Relaxed structures: InAs

In InAs, one As atom in 16 was replaced by Br or Bi. All runs used one cell of 32 atoms, in which the atoms and the lattice relaxed.

Br substituting for As in InAs (Fm-3m), 1 in 16, relaxed in r2SCAN:
{"group": "Im-3m", "cell": {"a": 11.426}, "sites": [["As", "6b", 0, 0, 0.5], ["As", "24h", 0, 0.2466, 0.2466], ["Br", "2a", 0, 0, 0], ["In", "8c", 0.25, 0.25, 0.25], ["In", "12d", 0, 0.25, 0.5], ["In", "12e", 0, 0, 0.2626]]}

Br substituting for As in InAs (Fm-3m), 1 in 16, relaxed in PBEsol:
{"group": "Im-3m", "cell": {"a": 11.36}, "sites": [["As", "6b", 0, 0, 0.5], ["As", "24h", 0, 0.2465, 0.2465], ["Br", "2a", 0, 0, 0], ["In", "8c", 0.25, 0.25, 0.25], ["In", "12d", 0, 0.25, 0.5], ["In", "12e", 0, 0, 0.2612]]}

Bi substituting for As in InAs (Fm-3m), 1 in 16, relaxed in r2SCAN:
32
Lattice="-5.7267 5.7267 5.7263 -5.7265 5.7277 -5.7271 -5.7265 -5.7268 -5.7261" pbc="T T T"
In -8.602 -0.153 -8.578
As -14.33 2.884 -8.569
In -11.624 2.868 -8.58
Bi -8.602 2.869 -8.58
As -5.751 -2.856 -5.724
As -8.607 -0.009 -5.713
In -5.74 0.006 -5.716
As -11.47 2.87 -5.706
As -5.737 2.867 -5.711
As -14.329 5.729 -5.718
In -11.467 5.732 -5.717
As -8.603 5.745 -5.701
In -5.739 5.732 -5.717
In -8.604 2.87 -5.558
As -11.466 0.016 -2.851
In -8.603 0.006 -2.853
As -5.742 0.011 -2.854
In -2.877 0.162 -2.852
In -11.468 2.869 -2.852
As -8.6 2.855 -2.853
In -5.742 2.87 -2.852
As -2.883 2.868 -2.861
As -11.453 5.721 -2.853
In -8.603 5.733 -2.853
As -5.753 5.727 -2.856
In -11.308 8.594 -2.854
In -8.604 2.871 -0.147
As -5.728 2.867 0.005
In -2.876 2.867 0.011
As -8.6 5.737 -0.005
In -5.74 5.732 0.01
In -8.603 8.597 0.011

Bi substituting for As in InAs (Fm-3m), 1 in 16, relaxed in PBEsol:
32
Lattice="-5.694 5.6936 5.6937 -5.6939 5.6941 -5.6941 -5.6937 -5.6934 -5.6936" pbc="T T T"
In -8.554 -0.148 -8.529
In -11.554 2.852 -8.53
Bi -8.553 2.853 -8.531
As -5.711 -2.843 -5.687
As -8.554 0.003 -5.678
In -5.708 0.005 -5.683
As -11.405 2.851 -5.68
As -5.703 2.852 -5.679
As -14.247 5.695 -5.687
In -11.401 5.698 -5.683
As -8.555 5.703 -5.679
In -5.707 5.699 -5.683
In -8.554 2.852 -5.53
In -8.554 0.006 -2.836
As -5.712 0.009 -2.837
In -2.861 0.159 -2.837
In -11.401 2.851 -2.837
As -8.555 2.853 -2.836
In -5.707 2.852 -2.836
As -2.86 2.852 -2.836
As -11.398 5.694 -2.835
In -8.554 5.699 -2.837
As -5.71 5.695 -2.837
In -11.247 8.545 -2.836
As -8.554 8.546 -2.837
In -8.555 2.853 -0.143
As -5.703 2.852 0.006
In -2.86 2.852 0.011
As -8.555 5.704 0.007
In -5.708 5.698 0.011
In -8.554 8.546 0.01
As -5.703 5.702 2.858
